Relaxed structures: Ga2AsSb

In Ga2AsSb, a fraction x of the Ga atoms was replaced by Al. Every composition used one cell of 16 atoms with 8 of these sites, and the atoms and the lattice relaxed.

AlGa7As4Sb4 (P3m1), relaxed in PBEsol (VASP):
{"group": "P3m1", "cell": {"a": 8.317, "c": 6.861}, "sites": [["Al", "1a", 0, 0, 0.9811], ["As", "1a", 0, 0, 0.6222], ["As", "3d", 0.5001, 0.0001, 0.6264], ["Ga", "1c", "2/3", "1/3", 0.5144], ["Ga", "3d", 0.0004, 0.5002, 0.9855], ["Ga", "3d", 0.1672, 0.3345, 0.5144], ["Sb", "1c", "2/3", "1/3", 0.1274], ["Sb", "3d", 0.1669, 0.3339, 0.1281]]}

AlGa7As4Sb4 (P3m1), relaxed in LDA (CP2K):
{"group": "P3m1", "cell": {"a": 8.248, "c": 6.805}, "sites": [["Al", "1c", "2/3", "1/3", 0.0176], ["As", "1c", "2/3", "1/3", 0.3765], ["As", "3d", 0.1666, 0.3333, 0.3735], ["Ga", "1a", 0, 0, 0.4863], ["Ga", "3d", 0.0009, 0.5004, 0.4865], ["Ga", "3d", 0.1669, 0.3338, 0.0138], ["Sb", "1a", 0, 0, 0.8729], ["Sb", "3d", 0.5, 0, 0.8725]]}

AlGaAsSb (Pm), relaxed in r2SCAN (VASP):
{"group": "Pm", "cell": {"a": 6.891, "b": 4.174, "c": 7.223, "beta": 90.02}, "sites": [["Al", "1b", 0.5172, 0.5, 0.1676], ["Al", "1b", 0.9818, 0.5, 0.8335], ["As", "1a", 0.6268, 0, 0.333], ["As", "1b", 0.6241, 0.5, 0.8332], ["Ga", "1a", 0.5126, 0, 0.6653], ["Ga", "1a", 0.9859, 0, 0.3335], ["Sb", "1a", 0.127, 0, 0.6667], ["Sb", "1b", 0.1286, 0.5, 0.1672]]}

Al3GaAs2Sb2 (P3m1), relaxed in r2SCAN (VASP):
{"group": "P3m1", "cell": {"a": 8.352, "c": 6.897}, "sites": [["Al", "3d", 0.3323, 0.1662, 0.4833], ["Al", "3d", 0.5001, 0.0001, 0.0177], ["As", "1a", 0, 0, 0.3733], ["As", "3d", 0.5001, 0.0002, 0.3756], ["Ga", "1a", 0, 0, 0.0137], ["Ga", "1b", "1/3", "2/3", 0.4882], ["Sb", "1b", "1/3", "2/3", 0.8732], ["Sb", "3d", 0.3331, 0.1665, 0.8713]]}

Al3GaAs2Sb2 (P3m1), relaxed in PBEsol (VASP):
{"group": "P3m1", "cell": {"a": 8.343, "c": 6.883}, "sites": [["Al", "3d", 0.3325, 0.1662, 0.4828], ["Al", "3d", 0.5001, 0.0001, 0.0177], ["As", "1a", 0, 0, 0.3733], ["As", "3d", 0.0005, 0.5002, 0.3765], ["Ga", "1a", 0, 0, 0.0142], ["Ga", "1b", "1/3", "2/3", 0.4879], ["Sb", "1b", "1/3", "2/3", 0.8724], ["Sb", "3d", 0.3326, 0.1663, 0.871]]}

Al3GaAs2Sb2 (P3m1), relaxed in LDA (CP2K):
{"group": "P3m1", "cell": {"a": 8.264, "c": 6.819}, "sites": [["Al", "3d", 0.1667, 0.3334, 0.9836], ["Al", "3d", 0.3342, 0.1671, 0.516], ["As", "1c", "2/3", "1/3", 0.626], ["As", "3d", 0.1667, 0.3334, 0.6243], ["Ga", "1b", "1/3", "2/3", 0.5118], ["Ga", "1c", "2/3", "1/3", 0.9863], ["Sb", "1b", "1/3", "2/3", 0.1268], ["Sb", "3d", 0.3335, 0.1667, 0.1285]]}

Al2AsSb (P3m1), relaxed in r2SCAN (VASP):
{"group": "P3m1", "cell": {"a": 4.18, "c": 6.902}, "sites": [["Al", "1a", 0, 0, 0.4839], ["Al", "1c", "2/3", "1/3", 0.0173], ["As", "1c", "2/3", "1/3", 0.3755], ["Sb", "1a", 0, 0, 0.8713]]}
